Relaxed structures: Ga7AlTe2Se6

In Ga7AlTe2Se6, one Se atom in 18 (site 5 of 6) was replaced by Cl, As or I. All runs used one cell of 48 atoms, in which the atoms and the lattice relaxed.

Cl substituting for Se (site 5 of 6) in Ga7AlTe2Se6 (P3m1), 1 in 18, spin-polarized, relaxed in r2SCAN+D3(BJ):
{"group": "P31m", "cell": {"a": 6.659, "c": 32.542}, "sites": [["Al", "3c", 0, 0.3333, 0.0367], ["Cl", "1a", 0, 0, 0.5755], ["Ga", "1a", 0, 0, 0.205], ["Ga", "1a", 0, 0, 0.2795], ["Ga", "2b", "1/3", "2/3", 0.2052], ["Ga", "2b", "1/3", "2/3", 0.2797], ["Ga", "3c", 0, "1/3", 0.9604], ["Ga", "3c", 0, 0.3428, 0.4728], ["Ga", "3c", 0, 0.3613, 0.5475], ["Ga", "3c", 0, 0.6663, 0.7156], ["Ga", "3c", 0, 0.6664, 0.7905], ["Se", "2b", "1/3", "2/3", 0.5853], ["Se", "3c", 0, 0.3324, 0.6812], ["Se", "3c", 0, 0.3332, 0.8245], ["Se", "3c", 0, 0.3337, 0.1709], ["Se", "3c", 0, 0.6667, 0.9258], ["Se", "3c", 0, 0.6667, 0.0699], ["Te", "1a", 0, 0, 0.4346], ["Te", "2b", "1/3", "2/3", 0.4292], ["Te", "3c", 0, 0.3328, 0.3214]]}

Cl substituting for Se (site 5 of 6) in Ga7AlTe2Se6 (P3m1), 1 in 18, spin-polarized, relaxed in rVV10:
{"group": "P31m", "cell": {"a": 6.817, "c": 32.416}, "sites": [["Al", "3c", 0, 0.3333, 0.0375], ["Cl", "1a", 0, 0, 0.577], ["Ga", "1a", 0, 0, 0.2036], ["Ga", "1a", 0, 0, 0.2799], ["Ga", "2b", "1/3", "2/3", 0.2039], ["Ga", "2b", "1/3", "2/3", 0.2803], ["Ga", "3c", 0, 0.3333, 0.9599], ["Ga", "3c", 0, 0.3419, 0.4716], ["Ga", "3c", 0, 0.3614, 0.5488], ["Ga", "3c", 0, 0.6663, 0.715], ["Ga", "3c", 0, 0.6663, 0.7916], ["Se", "2b", "1/3", "2/3", 0.5884], ["Se", "3c", 0, 0.3322, 0.6796], ["Se", "3c", 0, 0.3331, 0.8265], ["Se", "3c", 0, 0.3339, 0.1687], ["Se", "3c", 0, 0.6667, 0.9243], ["Se", "3c", 0, 0.6667, 0.0711], ["Te", "1a", 0, 0, 0.4324], ["Te", "2b", "1/3", "2/3", 0.4273], ["Te", "3c", 0, 0.3326, 0.3229]]}

As substituting for Se (site 5 of 6) in Ga7AlTe2Se6 (P3m1), 1 in 18, relaxed in r2SCAN+D3(BJ):
{"group": "P31m", "cell": {"a": 6.662, "c": 32.16}, "sites": [["Al", "3c", 0, 0.3333, 0.0364], ["As", "1a", 0, 0, 0.5853], ["Ga", "1a", 0, 0, 0.2067], ["Ga", "1a", 0, 0, 0.282], ["Ga", "2b", "1/3", "2/3", 0.2067], ["Ga", "2b", "1/3", "2/3", 0.282], ["Ga", "3c", 0, 0.3215, 0.5507], ["Ga", "3c", 0, 0.3333, 0.9592], ["Ga", "3c", 0, 0.3334, 0.4749], ["Ga", "3c", 0, 0.6666, 0.7122], ["Ga", "3c", 0, 0.6667, 0.788], ["Se", "2b", "1/3", "2/3", 0.5808], ["Se", "3c", 0, 0.333, 0.6779], ["Se", "3c", 0, 0.3333, 0.1719], ["Se", "3c", 0, 0.3334, 0.8225], ["Se", "3c", 0, 0.6667, 0.9242], ["Se", "3c", 0, 0.6667, 0.0699], ["Te", "1a", 0, 0, 0.4319], ["Te", "2b", "1/3", "2/3", 0.4321], ["Te", "3c", 0, 0.3334, 0.3241]]}

As substituting for Se (site 5 of 6) in Ga7AlTe2Se6 (P3m1), 1 in 18, relaxed in rVV10:
{"group": "P31m", "cell": {"a": 6.815, "c": 32.147}, "sites": [["Al", "3c", 0, 0.3333, 0.0374], ["As", "1a", 0, 0, 0.5874], ["Ga", "1a", 0, 0, 0.205], ["Ga", "1a", 0, 0, 0.2819], ["Ga", "2b", "1/3", "2/3", 0.2049], ["Ga", "2b", "1/3", "2/3", 0.2819], ["Ga", "3c", 0, 0.3201, 0.5513], ["Ga", "3c", 0, 0.3333, 0.9591], ["Ga", "3c", 0, 0.334, 0.4738], ["Ga", "3c", 0, 0.6666, 0.7123], ["Ga", "3c", 0, 0.6668, 0.7897], ["Se", "2b", "1/3", "2/3", 0.582], ["Se", "3c", 0, 0.333, 0.6772], ["Se", "3c", 0, 0.3333, 0.1694], ["Se", "3c", 0, 0.3335, 0.8251], ["Se", "3c", 0, 0.6667, 0.9233], ["Se", "3c", 0, 0.6667, 0.0713], ["Te", "1a", 0, 0, 0.4299], ["Te", "2b", "1/3", "2/3", 0.4299], ["Te", "3c", 0, 0.3334, 0.3248]]}

I substituting for Se (site 5 of 6) in Ga7AlTe2Se6 (P3m1), 1 in 18, relaxed in r2SCAN+D3(BJ):
{"group": "P31m", "cell": {"a": 6.674, "c": 32.612}, "sites": [["Al", "3c", 0, 0.3333, 0.0372], ["Ga", "1a", 0, 0, 0.2046], ["Ga", "1a", 0, 0, 0.279], ["Ga", "2b", "1/3", "2/3", 0.2048], ["Ga", "2b", "1/3", "2/3", 0.2792], ["Ga", "3c", 0, 0.3333, 0.9611], ["Ga", "3c", 0, 0.3417, 0.4699], ["Ga", "3c", 0, 0.3764, 0.5439], ["Ga", "3c", 0, 0.6667, 0.7922], ["Ga", "3c", 0, 0.667, 0.7175], ["I", "1a", 0, 0, 0.5831], ["Se", "2b", "1/3", "2/3", 0.5836], ["Se", "3c", 0, 0.3334, 0.8259], ["Se", "3c", 0, 0.3335, 0.1707], ["Se", "3c", 0, 0.3338, 0.6832], ["Se", "3c", 0, 0.6667, 0.9266], ["Se", "3c", 0, 0.6667, 0.0701], ["Te", "1a", 0, 0, 0.4318], ["Te", "2b", "1/3", "2/3", 0.427], ["Te", "3c", 0, 0.3328, 0.3208]]}

I substituting for Se (site 5 of 6) in Ga7AlTe2Se6 (P3m1), 1 in 18, relaxed in rVV10:
{"group": "P31m", "cell": {"a": 6.84, "c": 32.532}, "sites": [["Al", "3c", 0, 0.3333, 0.0378], ["Ga", "1a", 0, 0, 0.2025], ["Ga", "1a", 0, 0, 0.2787], ["Ga", "2b", "1/3", "2/3", 0.2029], ["Ga", "2b", "1/3", "2/3", 0.2792], ["Ga", "3c", 0, 0.3333, 0.9605], ["Ga", "3c", 0, 0.3454, 0.4691], ["Ga", "3c", 0, 0.3765, 0.5459], ["Ga", "3c", 0, 0.6667, 0.7936], ["Ga", "3c", 0, 0.6671, 0.7172], ["I", "1a", 0, 0, 0.5853], ["Se", "2b", "1/3", "2/3", 0.5867], ["Se", "3c", 0, 0.3334, 0.8281], ["Se", "3c", 0, 0.334, 0.682], ["Se", "3c", 0, 0.334, 0.168], ["Se", "3c", 0, 0.6667, 0.9252], ["Se", "3c", 0, 0.6667, 0.0711], ["Te", "1a", 0, 0, 0.4316], ["Te", "2b", "1/3", "2/3", 0.4246], ["Te", "3c", 0, 0.3324, 0.3215]]}

I substituting for Se (site 5 of 6) in Ga7AlTe2Se6 (P3m1), 1 in 18, relaxed in r2SCAN+D3(BJ)-ATM:
{"group": "P31m", "cell": {"a": 6.682, "c": 32.772}, "sites": [["Al", "3c", 0, 0.3333, 0.0369], ["Ga", "1a", 0, 0, 0.2049], ["Ga", "1a", 0, 0, 0.2789], ["Ga", "2b", "1/3", "2/3", 0.205], ["Ga", "2b", "1/3", "2/3", 0.2791], ["Ga", "3c", 0, 0.3333, 0.9611], ["Ga", "3c", 0, 0.3417, 0.4701], ["Ga", "3c", 0, 0.3763, 0.5438], ["Ga", "3c", 0, 0.6667, 0.792], ["Ga", "3c", 0, 0.667, 0.7177], ["I", "1a", 0, 0, 0.5829], ["Se", "2b", "1/3", "2/3", 0.5832], ["Se", "3c", 0, 0.3334, 0.8256], ["Se", "3c", 0, 0.3335, 0.1712], ["Se", "3c", 0, 0.3337, 0.6835], ["Se", "3c", 0, 0.6667, 0.9268], ["Se", "3c", 0, 0.6667, 0.0697], ["Te", "1a", 0, 0, 0.4321], ["Te", "2b", "1/3", "2/3", 0.4274], ["Te", "3c", 0, 0.3329, 0.3205]]}
